Monoclinic CdHg2ZnTe4 from first principles

This crystal was modelled from Cd3ZnTe4 (Pm; itself made from CdTe by substitution) by replacing 66.7% of the Cd by Hg in an ordered pattern.

Method
Our DFT code relaxed the cell in r2SCAN, with our DFT code's soft PAW datasets, plane waves to 500 eV, Gaussian smearing of 0.02 eV. That geometry also served for the hybrid HSE06 (VASP). A copy was also relaxed with PBEsol (our DFT code).

Computing times, on virtual CPUs of a shared Intel Xeon server
Method | k-points | One run
r2SCAN (our DFT code) | 4×6×3 | 2.8 min on 2 CPUs
PBEsol (our DFT code) | 4×6×3 | 3.9 min on 1 CPU
r2SCAN+SOC (our DFT code) | 4×6×3 | 7.1 min on 4 CPUs
HSE06 (VASP) | 2×3×2 | not given
HISS (our DFT code) | 2×4×2 | 3.3 min on 2 CPUs
One run is the wall time to compute the 8-atom cell from scratch, at fixed geometry with those k-points, plus any analysis of its bands, orbitals and charges, which differs between methods. Semilocal runs correct the energies, forces and stresses of HISS (our DFT code) for a coarse k-mesh, and a single run's time leaves them out.

Spin-orbit coupling is left out of the properties listed below, though the crystal holds Hg and Te.

Structure
The crystal is monoclinic, Pm (No. 6), with a = 7.492 Å, b = 4.547 Å, c = 7.888 Å, β = 90.0°. Its sites are Zn 1a (0.502, 0, 0.667); Cd 1a (0.001, 0, 0.340); Hg 1b (0.500, 1/2, 0.165), 1b (0.992, 1/2, 0.826); Te 1a (0.623, 0, 0.350), 1b (0.121, 1/2, 0.164), 1b (0.614, 1/2, 0.819), 1a (0.147, 0, 0.669).

Properties
Property | Method and value
Band gap (eV) | r2SCAN gives 0.36, HSE06 gives 0.79, PBEsol gives 0.00
Formation energy (eV/atom) | r2SCAN gives −0.364, PBEsol gives −0.251
Volume per atom (Å³) | r2SCAN gives 33.59, PBEsol gives 32.67
Bulk modulus (GPa) | PBEsol gives 43
Harmonic-mean electron mass (m_e) | r2SCAN gives 0.037
Harmonic-mean hole mass (m_e) | r2SCAN gives 0.11

In r2SCAN the valence edge is mainly Te p; the conduction edge is mainly Hg s and Te s. The hybrid HISS in our DFT code disagrees on the band gap, giving 1.14 eV.

Stability
At 0 K, r2SCAN finds no imaginary vibration at the zone centre.